Relaxed structures: LiSc2OsO6

Biaxial strain was applied to LiSc2OsO6 in the (001) plane. Positive strain is tensile. The atoms and the rest of the lattice relaxed, so that the only stress is the imposed one.

LiSc2OsO6 (P21/c), spin-polarized, relaxed in r2SCAN (VASP):
{"group": "P2_1/c", "cell": {"a": 5.05, "b": 5.336, "c": 9.122, "beta": 120.8}, "sites": [["Li", "2a", 0, 0, 0], ["O", "4e", 0.1273, 0.6934, 0.9348], ["O", "4e", 0.2236, 0.206, 0.9067], ["O", "4e", 0.4301, 0.5809, 0.7715], ["Os", "2d", 0.5, 0, 0.5], ["Sc", "4e", 0.2012, 0.5707, 0.2393]]}

LiSc2OsO6 (P21/c), +0.5% biaxial strain in the (001) plane, spin-polarized, relaxed in r2SCAN (VASP):
{"group": "P2_1/c", "cell": {"a": 5.075, "b": 5.363, "c": 9.077, "beta": 121.11}, "sites": [["Li", "2a", 0, 0, 0], ["O", "4e", 0.1284, 0.6913, 0.9368], ["O", "4e", 0.2252, 0.206, 0.9067], ["O", "4e", 0.4275, 0.5809, 0.7697], ["Os", "2d", 0.5, 0, 0.5], ["Sc", "4e", 0.2021, 0.5708, 0.2382]]}

LiSc2OsO6 (P21/c), +0.5% biaxial strain in the (001) plane, spin-polarized, relaxed in PBEsol (VASP):
{"group": "P2_1/c", "cell": {"a": 5.041, "b": 5.345, "c": 9.037, "beta": 121.1}, "sites": [["Li", "2a", 0, 0, 0], ["O", "4e", 0.1259, 0.692, 0.9353], ["O", "4e", 0.2253, 0.2051, 0.9068], ["O", "4e", 0.4284, 0.5805, 0.7692], ["Os", "2d", 0.5, 0, 0.5], ["Sc", "4e", 0.2013, 0.5723, 0.2391]]}

LiSc2OsO6 (P21/c), +1% biaxial strain in the (001) plane, spin-polarized, relaxed in r2SCAN (VASP):
{"group": "P2_1/c", "cell": {"a": 5.1, "b": 5.39, "c": 9.037, "beta": 121.44}, "sites": [["Li", "2a", 0, 0, 0], ["O", "4e", 0.1294, 0.6889, 0.939], ["O", "4e", 0.2267, 0.2061, 0.9066], ["O", "4e", 0.4251, 0.581, 0.7681], ["Os", "2d", 0.5, 0, 0.5], ["Sc", "4e", 0.2032, 0.5707, 0.237]]}

LiSc2OsO6 (P21/c), +1% biaxial strain in the (001) plane, spin-polarized, relaxed in PBEsol (VASP):
{"group": "P2_1/c", "cell": {"a": 5.066, "b": 5.371, "c": 8.994, "beta": 121.43}, "sites": [["Li", "2a", 0, 0, 0], ["O", "4e", 0.1269, 0.6896, 0.9376], ["O", "4e", 0.2269, 0.2051, 0.9067], ["O", "4e", 0.4259, 0.5807, 0.7675], ["Os", "2d", 0.5, 0, 0.5], ["Sc", "4e", 0.2024, 0.5723, 0.2379]]}

LiSc2OsO6 (P21/c), +1.5% biaxial strain in the (001) plane, spin-polarized, relaxed in r2SCAN (VASP):
{"group": "P2_1/c", "cell": {"a": 5.125, "b": 5.416, "c": 9.007, "beta": 121.77}, "sites": [["Li", "2a", 0, 0, 0], ["O", "4e", 0.1305, 0.6863, 0.9416], ["O", "4e", 0.228, 0.2063, 0.9063], ["O", "4e", 0.4227, 0.5814, 0.7667], ["Os", "2d", 0.5, 0, 0.5], ["Sc", "4e", 0.2043, 0.5704, 0.2356]]}

LiSc2OsO6 (P21/c), +1.5% biaxial strain in the (001) plane, spin-polarized, relaxed in PBEsol (VASP):
{"group": "P2_1/c", "cell": {"a": 5.091, "b": 5.398, "c": 8.959, "beta": 121.77}, "sites": [["Li", "2a", 0, 0, 0], ["O", "4e", 0.128, 0.6869, 0.9404], ["O", "4e", 0.2285, 0.2052, 0.9064], ["O", "4e", 0.4233, 0.581, 0.7659], ["Os", "2d", 0.5, 0, 0.5], ["Sc", "4e", 0.2037, 0.572, 0.2364]]}

LiSc2OsO6 (P21/c), +1.5% biaxial strain in the (001) plane, other dimensions held, spin-polarized, relaxed in r2SCAN (VASP):
{"group": "P2_1/c", "cell": {"a": 5.125, "b": 5.416, "c": 9.159, "beta": 121.18}, "sites": [["Li", "2a", 0, 0, 0], ["O", "4e", 0.1329, 0.6885, 0.9431], ["O", "4e", 0.2218, 0.2103, 0.9006], ["O", "4e", 0.4324, 0.5901, 0.7738], ["Os", "2d", 0.5, 0, 0.5], ["Sc", "4e", 0.201, 0.5656, 0.2337]]}

LiSc2OsO6 (P21/c), +1.5% biaxial strain in the (001) plane, other dimensions held, spin-polarized, relaxed in PBEsol (VASP):
{"group": "P2_1/c", "cell": {"a": 5.091, "b": 5.398, "c": 9.124, "beta": 121.16}, "sites": [["Li", "2a", 0, 0, 0], ["O", "4e", 0.1298, 0.6907, 0.938], ["O", "4e", 0.2222, 0.2094, 0.9024], ["O", "4e", 0.4341, 0.5877, 0.7731], ["Os", "2d", 0.5, 0, 0.5], ["Sc", "4e", 0.2011, 0.5679, 0.2371]]}
